Computed properties of AlMoCo2 (Cmmm)

AlMoCo2 was modelled from TaMoCo2 (Cmmm; itself made from Mo by substitution) by replacing Ta by Al.

Method
The geometry is from PBEsol (Quantum ESPRESSO, 50 Ry cutoff) under symmetry constraints. Single-point runs followed with SCAN (VASP). Values from the machine-learned potential PET-OMat-S follow a separate relaxation.

Computing times, on virtual CPUs of a shared server
Method | k-points | One run
PBEsol (Quantum ESPRESSO) | 8×8×13 | 2.6 min on 2 CPUs
SCAN (VASP) | 8×8×13 | not given
PET-OMat-S | n/a | under 1 s on 1 CPU
One run is the wall time to compute the 4-atom cell from scratch, at fixed geometry with those k-points, plus any analysis of its bands, orbitals and charges, which differs between methods.

The density of states is a broadened average over interpolated bands, and can be 20% or more from the value at the Fermi level itself. The properties listed below are for a state with no moment on Co. The Fermi velocity is from interpolated bands, which at times puts it 10 to 20% too low.

Structure
data_AlMoCo2
_symmetry_space_group_name_H-M 'Cmmm'
_symmetry_Int_Tables_number 65
_cell_length_a 5.462
_cell_length_b 6.664
_cell_length_c 2.658
_cell_angle_alpha 90
_cell_angle_beta 90
_cell_angle_gamma 90
loop_
_atom_site_label
_atom_site_fract_x
_atom_site_fract_y
_atom_site_fract_z
Co1 0.25 0.25 0
Mo1 0 0.5 0.5
Al1 0 0 0.5

Properties
Property | PBEsol | PET-OMat-S | SCAN
Formation energy (eV/atom) | −0.145 | −0.149 | n/a
Volume per atom (Å³) | 12.09 | 12.54 | n/a
Bulk modulus (GPa) | n/a | 200 | n/a
Density of states at E_F (states/eV per atom) | 0.77 | n/a | 0.65
Mean Fermi velocity (10⁵ m/s) | 2.8 | n/a | 3.1

It has no band gap in PBEsol, and the states at the Fermi level are mainly Co d and Mo d.

Stability
At 0 K, PET-OMat-S finds a vibration that is very soft or unstable.